Relaxed structures: Ta2CN

Films of Ta2CN with (11-20) faces were cut to different thicknesses. Each has the bulk's composition, and bare surfaces. The in-plane lattice was held at the bulk's, and all atoms relaxed.

Ta2CN (P3m1), relaxed in PBEsol (VASP):
{"group": "P3m1", "cell": {"a": 3.233, "c": 5.881}, "sites": [["C", "1a", 0, 0, 0.8668], ["N", "1c", "2/3", "1/3", 0.3634], ["Ta", "1a", 0, 0, 0.521], ["Ta", "1c", "2/3", "1/3", 0.0188]]}

The (11-20) surface of Ta2CN (P3m1), 4.8 Å film, relaxed in PBEsol (VASP):
12
Lattice="5.8811 0 0 0 5.5996 0 0 0 16.2326" pbc="T T F"
N 3.673 0.897 6.432
C 0.747 4.711 6.37
Ta 5.632 0.819 6.805
Ta 2.716 4.79 6.826
Ta 2.991 1.79 8.116
C 0.959 1.955 8.116
N 3.898 3.596 8.116
Ta 0.079 3.824 8.116
Ta 5.632 0.819 9.428
Ta 2.716 4.79 9.407
N 3.673 0.897 9.801
C 0.747 4.711 9.863

The (11-20) surface of Ta2CN (P3m1), 6.5 Å film, relaxed in PBEsol (VASP):
16
Lattice="5.8811 0 0 0 5.5996 0 0 0 17.8488" pbc="T T F"
N 3.683 0.856 6.43
C 0.667 4.765 6.482
Ta 5.632 0.901 6.742
Ta 2.688 4.817 6.759
N 3.817 3.546 7.81
C 0.959 2 8.004
Ta 5.825 3.78 8.191
Ta 2.959 1.734 8.257
Ta 2.959 4.534 9.592
Ta 5.825 0.98 9.658
C 0.959 4.8 9.845
N 3.817 0.746 10.039
Ta 2.688 2.017 11.09
Ta 5.632 3.701 11.107
C 0.667 1.965 11.367
N 3.683 3.655 11.418

The (11-20) surface of Ta2CN (P3m1), 8.1 Å film, relaxed in PBEsol (VASP):
20
Lattice="5.8811 0 0 0 5.5996 0 0 0 19.4651" pbc="T T F"
C 0.778 4.728 6.282
Ta 5.633 0.817 6.622
N 3.66 0.926 6.58
Ta 2.739 4.832 6.877
C 0.782 1.924 7.948
N 3.854 3.594 7.987
Ta 5.864 3.827 7.972
Ta 2.807 1.825 8.292
Ta 0.091 0.942 9.733
N 3.934 0.856 9.733
C 0.687 4.625 9.733
Ta 2.749 4.629 9.733
Ta 2.807 1.825 11.173
C 0.782 1.924 11.517
N 3.854 3.594 11.478
Ta 5.864 3.827 11.493
Ta 2.739 4.832 12.589
Ta 5.633 0.817 12.843
N 3.66 0.926 12.885
C 0.778 4.728 13.183

The (11-20) surface of Ta2CN (P3m1), 9.7 Å film, relaxed in PBEsol (VASP):
24
Lattice="5.8811 0 0 0 5.5996 0 0 0 21.0814" pbc="T T F"
N 3.718 0.858 6.435
C 0.692 4.734 6.441
Ta 5.683 0.905 6.754
Ta 2.702 4.813 6.813
C 1.012 1.973 8.072
N 3.788 3.651 8.062
Ta 5.841 3.754 8.086
Ta 3.054 1.742 8.172
Ta 5.734 0.945 9.622
Ta 2.704 4.673 9.625
C 0.692 4.7 9.813
N 3.723 0.849 9.924
N 3.723 3.649 11.157
C 0.692 1.9 11.268
Ta 2.704 1.874 11.456
Ta 5.734 3.745 11.46
Ta 3.054 4.541 12.909
N 3.788 0.852 13.019
Ta 5.841 0.954 12.995
C 1.012 4.772 13.009
Ta 2.702 2.014 14.268
Ta 5.683 3.705 14.327
C 0.692 1.934 14.64
N 3.718 3.658 14.646
